Relaxed structures: ZrTiPd2Cu2Al2

In ZrTiPd2Cu2Al2, one Ti atom in 4 was replaced by Sc, V or W. All runs used one cell of 32 atoms, in which the atoms and the lattice relaxed.

ZrTiPd2Cu2Al2 (P-4m2), relaxed in HSE06:
{"group": "P-4m2", "cell": {"a": 4.378, "c": 6.295}, "sites": [["Al", "1b", 0.5, 0.5, 0], ["Al", "1d", 0, 0, 0.5], ["Cu", "2g", 0, 0.5, 0.7311], ["Pd", "2g", 0, 0.5, 0.264], ["Ti", "1c", 0.5, 0.5, 0.5], ["Zr", "1a", 0, 0, 0]]}

ZrTiPd2Cu2Al2 (P-4m2), relaxed in HISS:
{"group": "P-4m2", "cell": {"a": 4.368, "c": 6.292}, "sites": [["Al", "1b", 0.5, 0.5, 0], ["Al", "1d", 0, 0, 0.5], ["Cu", "2g", 0, 0.5, 0.7308], ["Pd", "2g", 0, 0.5, 0.2649], ["Ti", "1c", 0.5, 0.5, 0.5], ["Zr", "1a", 0, 0, 0]]}

Sc substituting for Ti in ZrTiPd2Cu2Al2 (P-4m2), 1 in 4, relaxed in r2SCAN:
{"group": "I-4m2", "cell": {"a": 8.781, "c": 12.6}, "sites": [["Al", "2a", 0, 0, 0], ["Al", "2b", 0, 0, 0.5], ["Al", "4f", 0, 0.5, 0.5006], ["Al", "8h", 0.2497, 0.2503, 0.75], ["Cu", "8i", 0, 0.2409, 0.1313], ["Cu", "8i", 0, 0.2487, 0.6341], ["Pd", "8i", 0, 0.2392, 0.3703], ["Pd", "8i", 0, 0.251, 0.8669], ["Sc", "2c", 0, 0.5, 0.25], ["Ti", "2d", 0, 0.5, 0.75], ["Ti", "4e", 0, 0, 0.2494], ["Zr", "8g", 0.2497, 0.2497, 0]]}

Sc substituting for Ti in ZrTiPd2Cu2Al2 (P-4m2), 1 in 4, relaxed in PBEsol:
{"group": "I-4m2", "cell": {"a": 8.735, "c": 12.533}, "sites": [["Al", "2a", 0, 0, 0], ["Al", "2b", 0, 0, 0.5], ["Al", "4f", 0, 0.5, 0.5005], ["Al", "8h", 0.2497, 0.2503, 0.75], ["Cu", "8i", 0, 0.2414, 0.1312], ["Cu", "8i", 0, 0.2487, 0.6339], ["Pd", "8i", 0, 0.24, 0.3705], ["Pd", "8i", 0, 0.2508, 0.8674], ["Sc", "2c", 0, 0.5, 0.25], ["Ti", "2d", 0, 0.5, 0.75], ["Ti", "4e", 0, 0, 0.2494], ["Zr", "8g", 0.2497, 0.2497, 0]]}

Sc substituting for Ti in ZrTiPd2Cu2Al2 (P-4m2), 1 in 4, relaxed in HSE06:
{"group": "I-4m2", "cell": {"a": 8.803, "c": 12.6}, "sites": [["Al", "2a", 0, 0, 0], ["Al", "2b", 0, 0, 0.5], ["Al", "4f", 0, 0.5, 0.5008], ["Al", "8h", 0.2494, 0.2506, 0.75], ["Cu", "8i", 0, 0.2408, 0.1311], ["Cu", "8i", 0, 0.2486, 0.6341], ["Pd", "8i", 0, 0.239, 0.3709], ["Pd", "8i", 0, 0.251, 0.8677], ["Sc", "2c", 0, 0.5, 0.25], ["Ti", "2d", 0, 0.5, 0.75], ["Ti", "4e", 0, 0, 0.2497], ["Zr", "8g", 0.2499, 0.2499, 0.5]]}

V substituting for Ti in ZrTiPd2Cu2Al2 (P-4m2), 1 in 4, relaxed in r2SCAN:
{"group": "I-4m2", "cell": {"a": 8.719, "c": 12.585}, "sites": [["Al", "2a", 0, 0, 0], ["Al", "2b", 0, 0, 0.5], ["Al", "4f", 0, 0.5, 0.501], ["Al", "8h", 0.2499, 0.2501, 0.75], ["Cu", "8i", 0, 0.2516, 0.6349], ["Cu", "8i", 0, 0.2542, 0.1356], ["Pd", "8i", 0, 0.2485, 0.8679], ["Pd", "8i", 0, 0.2565, 0.366], ["Ti", "2d", 0, 0.5, 0.75], ["Ti", "4e", 0, 0, 0.251], ["V", "2c", 0, 0.5, 0.25], ["Zr", "8g", 0.2494, 0.2494, 0.5]]}

V substituting for Ti in ZrTiPd2Cu2Al2 (P-4m2), 1 in 4, relaxed in PBEsol:
{"group": "I-4m2", "cell": {"a": 8.675, "c": 12.518}, "sites": [["Al", "2a", 0, 0, 0], ["Al", "2b", 0, 0, 0.5], ["Al", "4f", 0, 0.5, 0.5006], ["Al", "8h", 0.2498, 0.2502, 0.25], ["Cu", "8i", 0, 0.2516, 0.6348], ["Cu", "8i", 0, 0.2533, 0.1351], ["Pd", "8i", 0, 0.2488, 0.8682], ["Pd", "8i", 0, 0.2559, 0.3665], ["Ti", "2d", 0, 0.5, 0.75], ["Ti", "4e", 0, 0, 0.251], ["V", "2c", 0, 0.5, 0.25], ["Zr", "8g", 0.2493, 0.2493, 0.5]]}

V substituting for Ti in ZrTiPd2Cu2Al2 (P-4m2), 1 in 4, relaxed in HSE06:
{"group": "I-4m2", "cell": {"a": 8.728, "c": 12.595}, "sites": [["Al", "2a", 0, 0, 0], ["Al", "2b", 0, 0, 0.5], ["Al", "4f", 0, 0.5, 0.5016], ["Al", "8h", 0.2494, 0.2506, 0.75], ["Cu", "8i", 0, 0.2512, 0.6347], ["Cu", "8i", 0, 0.2552, 0.1361], ["Pd", "8i", 0, 0.2481, 0.8685], ["Pd", "8i", 0, 0.2565, 0.3665], ["Ti", "2d", 0, 0.5, 0.75], ["Ti", "4e", 0, 0, 0.2504], ["V", "2c", 0, 0.5, 0.25], ["Zr", "8g", 0.2498, 0.2498, 0.5]]}

W substituting for Ti in ZrTiPd2Cu2Al2 (P-4m2), 1 in 4, relaxed in r2SCAN:
{"group": "I-4m2", "cell": {"a": 8.757, "c": 12.537}, "sites": [["Al", "2a", 0, 0, 0], ["Al", "2b", 0, 0, 0.5], ["Al", "4f", 0, 0.5, 0.0005], ["Al", "8h", 0.2493, 0.2507, 0.25], ["Cu", "8i", 0, 0.248, 0.1334], ["Cu", "8i", 0, 0.2527, 0.6352], ["Pd", "8i", 0, 0.2499, 0.8676], ["Pd", "8i", 0, 0.2505, 0.368], ["Ti", "2d", 0, 0.5, 0.75], ["Ti", "4e", 0, 0, 0.2513], ["W", "2c", 0, 0.5, 0.25], ["Zr", "8g", 0.2492, 0.2492, 0.5]]}

W substituting for Ti in ZrTiPd2Cu2Al2 (P-4m2), 1 in 4, relaxed in PBEsol:
{"group": "I-4m2", "cell": {"a": 8.715, "c": 12.468}, "sites": [["Al", "2a", 0, 0, 0], ["Al", "2b", 0, 0, 0.5], ["Al", "4f", 0, 0.5, 0.0004], ["Al", "8h", 0.2493, 0.2507, 0.25], ["Cu", "8i", 0, 0.2469, 0.1329], ["Cu", "8i", 0, 0.2529, 0.6351], ["Pd", "8i", 0, 0.2497, 0.8681], ["Pd", "8i", 0, 0.2507, 0.3683], ["Ti", "2d", 0, 0.5, 0.75], ["Ti", "4e", 0, 0, 0.2516], ["W", "2c", 0, 0.5, 0.25], ["Zr", "8g", 0.249, 0.249, 0.5]]}

W substituting for Ti in ZrTiPd2Cu2Al2 (P-4m2), 1 in 4, relaxed in HSE06:
{"group": "I-4m2", "cell": {"a": 8.769, "c": 12.533}, "sites": [["Al", "2a", 0, 0, 0], ["Al", "2b", 0, 0, 0.5], ["Al", "4f", 0, 0.5, 0.0008], ["Al", "8h", 0.2489, 0.2511, 0.25], ["Cu", "8i", 0, 0.2465, 0.1328], ["Cu", "8i", 0, 0.2526, 0.6353], ["Pd", "8i", 0, 0.2498, 0.8681], ["Pd", "8i", 0, 0.2511, 0.3683], ["Ti", "2d", 0, 0.5, 0.75], ["Ti", "4e", 0, 0, 0.2513], ["W", "2c", 0, 0.5, 0.25], ["Zr", "8g", 0.2491, 0.2491, 0.5]]}

W substituting for Ti in ZrTiPd2Cu2Al2 (P-4m2), 1 in 4, relaxed in HISS:
{"group": "I-4m2", "cell": {"a": 8.751, "c": 12.514}, "sites": [["Al", "2a", 0, 0, 0], ["Al", "2b", 0, 0, 0.5], ["Al", "4f", 0, 0.5, 0.0008], ["Al", "8h", 0.2487, 0.2513, 0.25], ["Cu", "8i", 0, 0.2466, 0.133], ["Cu", "8i", 0, 0.2526, 0.6354], ["Pd", "8i", 0, 0.2499, 0.8677], ["Pd", "8i", 0, 0.251, 0.3681], ["Ti", "2d", 0, 0.5, 0.75], ["Ti", "4e", 0, 0, 0.2513], ["W", "2c", 0, 0.5, 0.25], ["Zr", "8g", 0.2492, 0.2492, 0.5]]}
